Relaxed structures: V3Ge

In V3Ge, a fraction x of the Ge atoms was replaced by As. Every composition used one cell of 16 atoms with 4 of these sites, and the atoms and the lattice relaxed.

V12Ge3As (Fm-3), relaxed in PBEsol (GPAW):
{"group": "Fm-3", "cell": {"a": 9.421}, "sites": [["As", "4a", 0, 0, 0], ["Ge", "4b", 0, 0, 0.5], ["Ge", "8c", 0.25, 0.25, 0.25], ["V", "48h", 0, 0.1239, 0.2491]]}

V6GeAs (Pm-3), relaxed in r2SCAN (VASP):
{"group": "Pm-3", "cell": {"a": 4.726}, "sites": [["As", "1b", 0.5, 0.5, 0.5], ["Ge", "1a", 0, 0, 0], ["V", "6f", 0, 0.5, 0.2517]]}

V6GeAs (Pm-3), relaxed in PBEsol (GPAW):
{"group": "Pm-3", "cell": {"a": 4.703}, "sites": [["As", "1b", 0.5, 0.5, 0.5], ["Ge", "1a", 0, 0, 0], ["V", "6f", 0, 0.5, 0.2531]]}

V12GeAs3 (Fm-3), relaxed in PBEsol (GPAW):
{"group": "Fm-3", "cell": {"a": 9.39}, "sites": [["As", "4b", 0, 0, 0.5], ["As", "8c", 0.25, 0.25, 0.25], ["Ge", "4a", 0, 0, 0], ["V", "48h", 0, 0.2495, 0.3743]]}

V3As (Pm-3n), relaxed in r2SCAN (VASP):
{"group": "Pm-3n", "cell": {"a": 4.71}, "sites": [["As", "2a", 0, 0, 0], ["V", "6c", 0, 0.5, 0.25]]}

V3As (Pm-3n), relaxed in PBEsol (GPAW):
{"group": "Pm-3n", "cell": {"a": 4.686}, "sites": [["As", "2a", 0, 0, 0], ["V", "6c", 0, 0.5, 0.25]]}
